Crystal record: NiAu4Sn10 (R-3m)

The starting structure is a calculated one from the Alexandria database (agm006010783).

Method
r2SCAN: meta-GGA DFT (our DFT code), gave the structure
PBEsol: plane-wave DFT (our DFT code), relaxed for itself
MACE-MPA-0: machine-learned potential, relaxed for itself

Computing times, on virtual CPUs of a shared AMD EPYC server
Method | k-points | One run
r2SCAN (our DFT code) | 8×8×8 | 2.1 min on 4 CPUs
r2SCAN (VASP) | 8×8×8 | not given
PBEsol (our DFT code) | 8×8×8 | 2 min on 4 CPUs
r2SCAN (our DFT code, second run) | 8×8×8 | 2.1 min on 2 CPUs
MACE-MPA-0 | n/a | under 1 s on 1 CPU
One run is the wall time to compute the 15-atom cell from scratch, at fixed geometry with those k-points, plus any analysis of its bands, orbitals and charges, which differs between methods.

The properties listed below are for a state with no moment on Ni. The density of states is a broadened average over interpolated bands, and can be 20% or more from the value at the Fermi level itself.

Structure
The crystal is trigonal (R-3m). Its primitive cell in POSCAR format:
NiAu4Sn10
1.0
-4.5688 0 0
2.2844 -3.9567 0
2.2844 1.3189 20.1061
Ni Sn Au
1 10 4
Direct
0 0 0
0.0882 0.0441 0.1322
0.9118 0.9559 0.8678
0.3021 0.1511 0.4532
0.6979 0.8489 0.5468
0.503 0.2515 0.7545
0.497 0.7485 0.2455
0.6947 0.3474 0.0421
0.3053 0.6526 0.9579
0.8931 0.4466 0.3397
0.1069 0.5534 0.6603
0.4024 0.2012 0.6035
0.5976 0.7988 0.3965
0.7936 0.3968 0.1904
0.2064 0.6032 0.8096

Properties
Property | Method and value
Formation energy (eV/atom) | r2SCAN gives −0.044, PBEsol gives −0.158, MACE-MPA-0 gives −0.132
Volume per atom (Å³) | r2SCAN gives 24.23, PBEsol gives 23.79, MACE-MPA-0 gives 25.25
Bulk modulus (GPa) | PBEsol gives 79, MACE-MPA-0 gives 70
Density of states within 0.4 eV of E_F (states/eV per atom) | r2SCAN gives 0.44, PBEsol gives 0.47
Shear modulus (GPa) | PBEsol gives 7, MACE-MPA-0 gives 12

It has no band gap in r2SCAN.

Stability
At 0 K, PBEsol finds no imaginary vibration at the zone centre.